Relaxed structures: Pt3Te4

Hydrostatic pressure was applied to Pt3Te4. The atoms and the lattice relaxed at each pressure.

Pt3Te4 (R-3m), relaxed in r2SCAN (VASP):
{"group": "R-3m", "cell": {"a": 4.008, "c": 36.853}, "sites": [["Pt", "3a", 0, 0, 0], ["Pt", "6c", 0, 0, 0.1466], ["Te", "6c", 0, 0, 0.2958], ["Te", "6c", 0, 0, 0.447]]}

Pt3Te4 (R-3m), relaxed in PBEsol (VASP):
{"group": "R-3m", "cell": {"a": 3.995, "c": 35.152}, "sites": [["Pt", "3a", 0, 0, 0], ["Pt", "6c", 0, 0, 0.1463], ["Te", "6c", 0, 0, 0.2944], ["Te", "6c", 0, 0, 0.4452]]}

Pt3Te4 (R-3m), relaxed in SOGGA (VASP):
{"group": "R-3m", "cell": {"a": 3.983, "c": 34.611}, "sites": [["Pt", "3a", 0, 0, 0], ["Pt", "6c", 0, 0, 0.1463], ["Te", "6c", 0, 0, 0.2941], ["Te", "6c", 0, 0, 0.4448]]}

Pt3Te4 (R-3m), at 0.5 GPa, relaxed in r2SCAN (VASP):
{"group": "R-3m", "cell": {"a": 4.004, "c": 36.49}, "sites": [["Pt", "3a", 0, 0, 0], ["Pt", "6c", 0, 0, 0.1465], ["Te", "6c", 0, 0, 0.2955], ["Te", "6c", 0, 0, 0.4465]]}

Pt3Te4 (R-3m), at 0.5 GPa, relaxed in PBEsol (VASP):
{"group": "R-3m", "cell": {"a": 3.99, "c": 34.978}, "sites": [["Pt", "3a", 0, 0, 0], ["Pt", "6c", 0, 0, 0.1463], ["Te", "6c", 0, 0, 0.2943], ["Te", "6c", 0, 0, 0.4449]]}

Pt3Te4 (R-3m), at 0.5 GPa, relaxed in SOGGA (VASP):
{"group": "R-3m", "cell": {"a": 3.979, "c": 34.456}, "sites": [["Pt", "3a", 0, 0, 0], ["Pt", "6c", 0, 0, 0.1462], ["Te", "6c", 0, 0, 0.2939], ["Te", "6c", 0, 0, 0.4445]]}

Pt3Te4 (R-3m), at 1 GPa, relaxed in r2SCAN (VASP):
{"group": "R-3m", "cell": {"a": 4.0, "c": 36.187}, "sites": [["Pt", "3a", 0, 0, 0], ["Pt", "6c", 0, 0, 0.1464], ["Te", "6c", 0, 0, 0.2952], ["Te", "6c", 0, 0, 0.4461]]}

Pt3Te4 (R-3m), at 1 GPa, relaxed in PBEsol (VASP):
{"group": "R-3m", "cell": {"a": 3.986, "c": 34.798}, "sites": [["Pt", "3a", 0, 0, 0], ["Pt", "6c", 0, 0, 0.1462], ["Te", "6c", 0, 0, 0.2941], ["Te", "6c", 0, 0, 0.4447]]}

Pt3Te4 (R-3m), at 1 GPa, relaxed in SOGGA (VASP):
{"group": "R-3m", "cell": {"a": 3.974, "c": 34.312}, "sites": [["Pt", "3a", 0, 0, 0], ["Pt", "6c", 0, 0, 0.1461], ["Te", "6c", 0, 0, 0.2937], ["Te", "6c", 0, 0, 0.4443]]}

Pt3Te4 (R-3m), at 2 GPa, relaxed in r2SCAN (VASP):
{"group": "R-3m", "cell": {"a": 3.992, "c": 35.703}, "sites": [["Pt", "3a", 0, 0, 0], ["Pt", "6c", 0, 0, 0.1462], ["Te", "6c", 0, 0, 0.2947], ["Te", "6c", 0, 0, 0.4455]]}

Pt3Te4 (R-3m), at 2 GPa, relaxed in PBEsol (VASP):
{"group": "R-3m", "cell": {"a": 3.977, "c": 34.51}, "sites": [["Pt", "3a", 0, 0, 0], ["Pt", "6c", 0, 0, 0.1461], ["Te", "6c", 0, 0, 0.2938], ["Te", "6c", 0, 0, 0.4443]]}

Pt3Te4 (R-3m), at 2 GPa, relaxed in SOGGA (VASP):
{"group": "R-3m", "cell": {"a": 3.966, "c": 34.057}, "sites": [["Pt", "3a", 0, 0, 0], ["Pt", "6c", 0, 0, 0.1461], ["Te", "6c", 0, 0, 0.2935], ["Te", "6c", 0, 0, 0.4439]]}
